Relaxed structures: SnO2

In SnO2, every Sn atom was replaced by Zr or Hf. Each began in the structure of SnO2, and the atoms and the lattice relaxed within its symmetry.

ZrO2 (Pbca), relaxed in r2SCAN+SOC:
{"group": "Pbca", "cell": {"a": 5.553, "b": 9.985, "c": 5.779}, "sites": [["O", "8c", 0.0241, 0.2319, 0.6239], ["O", "8c", 0.1701, 0.0147, 0.8448], ["Zr", "8c", 0.1481, 0.6298, 0.5932]]}

HfO2 (Pbca), relaxed in r2SCAN:
{"group": "Pbca", "cell": {"a": 5.526, "b": 9.857, "c": 5.75}, "sites": [["Hf", "8c", 0.1458, 0.6296, 0.5974], ["O", "8c", 0.025, 0.231, 0.6197], ["O", "8c", 0.1718, 0.0139, 0.8458]]}

HfO2 (Pbca), relaxed in r2SCAN+SOC:
{"group": "Pbca", "cell": {"a": 5.524, "b": 9.852, "c": 5.747}, "sites": [["Hf", "8c", 0.1458, 0.6296, 0.5974], ["O", "8c", 0.025, 0.231, 0.6197], ["O", "8c", 0.1718, 0.0139, 0.8458]]}

ZrO2 (Pbca), held on the lattice of SnO2, relaxed in r2SCAN:
{"group": "Pbca", "cell": {"a": 5.479, "b": 9.635, "c": 5.741}, "sites": [["O", "8c", 0.0283, 0.2377, 0.6333], ["O", "8c", 0.1715, 0.013, 0.8418], ["Zr", "8c", 0.1502, 0.631, 0.5933]]}

ZrO2 (Pbca), held on the lattice of SnO2, relaxed in PBEsol:
{"group": "Pbca", "cell": {"a": 5.496, "b": 9.658, "c": 5.755}, "sites": [["O", "8c", 0.0252, 0.2341, 0.6259], ["O", "8c", 0.1704, 0.0123, 0.8428], ["Zr", "8c", 0.1491, 0.6304, 0.5964]]}

ZrO2 (Pbca), held on the lattice of SnO2, relaxed in r2SCAN+SOC:
{"group": "Pbca", "cell": {"a": 5.481, "b": 9.632, "c": 5.739}, "sites": [["O", "8c", 0.0283, 0.2376, 0.633], ["O", "8c", 0.1715, 0.0129, 0.8418], ["Zr", "8c", 0.1501, 0.631, 0.5935]]}
